Relaxed structures: Co3Ag2

The amount of Pd in Co3Ag2 was varied, by putting it in place of one Ag atom (site 3 of 4) in cells of 30 and 10 atoms. In each cell the atoms and the lattice relaxed.

Co3Ag2 (P3m1), spin-polarized, relaxed in PBEsol:
{"group": "P3m1", "cell": {"a": 2.645, "c": 21.538}, "sites": [["Ag", "1a", 0, 0, 0.527], ["Ag", "1a", 0, 0, 0.7595], ["Ag", "1a", 0, 0, 0.9682], ["Ag", "1c", "2/3", "1/3", 0.6433], ["Co", "1a", 0, 0, 0.159], ["Co", "1a", 0, 0, 0.3364], ["Co", "1c", "2/3", "1/3", 0.0734], ["Co", "1c", "2/3", "1/3", 0.2477], ["Co", "1c", "2/3", "1/3", 0.4219], ["Co", "1c", "2/3", "1/3", 0.8637]]}

Co3Ag2 (P3m1), spin-polarized, relaxed in HSE06 (doubtful):
{"group": "P3m1", "cell": {"a": 2.8, "c": 21.776}, "sites": [["Ag", "1a", 0, 0, 0.5295], ["Ag", "1a", 0, 0, 0.7572], ["Ag", "1a", 0, 0, 0.9665], ["Ag", "1c", "2/3", "1/3", 0.6435], ["Co", "1a", 0, 0, 0.1579], ["Co", "1a", 0, 0, 0.3374], ["Co", "1c", "2/3", "1/3", 0.0729], ["Co", "1c", "2/3", "1/3", 0.2514], ["Co", "1c", "2/3", "1/3", 0.4234], ["Co", "1c", "2/3", "1/3", 0.8604]]}

Pd substituting for Ag (site 3 of 4) in Co3Ag2 (P3m1), 8.33% Pd, spin-polarized, relaxed in PBEsol:
{"group": "P31m", "cell": {"a": 4.573, "c": 21.486}, "sites": [["Ag", "1a", 0, 0, 0.5281], ["Ag", "1a", 0, 0, 0.9673], ["Ag", "2b", "1/3", "2/3", 0.5279], ["Ag", "2b", "1/3", "2/3", 0.7588], ["Ag", "2b", "1/3", "2/3", 0.967], ["Ag", "3c", 0, 0.6678, 0.6447], ["Co", "1a", 0, 0, 0.1585], ["Co", "1a", 0, 0, 0.3365], ["Co", "2b", "1/3", "2/3", 0.1586], ["Co", "2b", "1/3", "2/3", 0.3366], ["Co", "3c", 0, 0.6664, 0.0727], ["Co", "3c", 0, 0.6666, 0.2476], ["Co", "3c", 0, 0.6674, 0.4224], ["Co", "3c", 0, 0.6684, 0.8623], ["Pd", "1a", 0, 0, 0.7632]]}

Pd substituting for Ag (site 3 of 4) in Co3Ag2 (P3m1), 8.33% Pd, spin-polarized, relaxed in r2SCAN:
{"group": "P31m", "cell": {"a": 4.649, "c": 21.639}, "sites": [["Ag", "1a", 0, 0, 0.5273], ["Ag", "1a", 0, 0, 0.9692], ["Ag", "2b", "1/3", "2/3", 0.5259], ["Ag", "2b", "1/3", "2/3", 0.7582], ["Ag", "2b", "1/3", "2/3", 0.9688], ["Ag", "3c", 0, 0.6677, 0.6435], ["Co", "1a", 0, 0, 0.1609], ["Co", "1a", 0, 0, 0.3342], ["Co", "2b", "1/3", "2/3", 0.1592], ["Co", "2b", "1/3", "2/3", 0.3365], ["Co", "3c", 0, 0.6576, 0.2477], ["Co", "3c", 0, 0.6666, 0.0753], ["Co", "3c", 0, 0.6686, 0.8629], ["Co", "3c", 0, 0.6711, 0.4199], ["Pd", "1a", 0, 0, 0.7629]]}

Pd substituting for Ag (site 3 of 4) in Co3Ag2 (P3m1), 25% Pd, spin-polarized, relaxed in PBEsol:
10
Lattice="2.6361 0 0 -1.318 2.2829 0 0 0 21.3242" pbc="T T T"
Co 1.318 0.761 1.519
Co 0 0 3.365
Co 1.318 0.761 5.277
Co 0 0 7.19
Co 1.318 0.761 9.035
Ag 0 0 11.3
Ag 1.318 0.761 13.806
Pd 0 0 16.242
Co 1.318 0.761 18.313
Ag 0 0 20.574

Pd substituting for Ag (site 3 of 4) in Co3Ag2 (P3m1), 25% Pd, spin-polarized, relaxed in r2SCAN:
10
Lattice="2.6756 0 0 -1.3378 2.3171 0 0 0 21.4991" pbc="T T T"
Co 1.338 0.772 1.581
Co 0 0 3.418
Co 1.338 0.772 5.323
Co 0 0 7.238
Co 1.338 0.772 9.067
Ag 0 0 11.369
Ag 1.338 0.772 13.899
Pd 0 0 16.364
Co 1.338 0.772 18.464
Ag 0 0 20.774
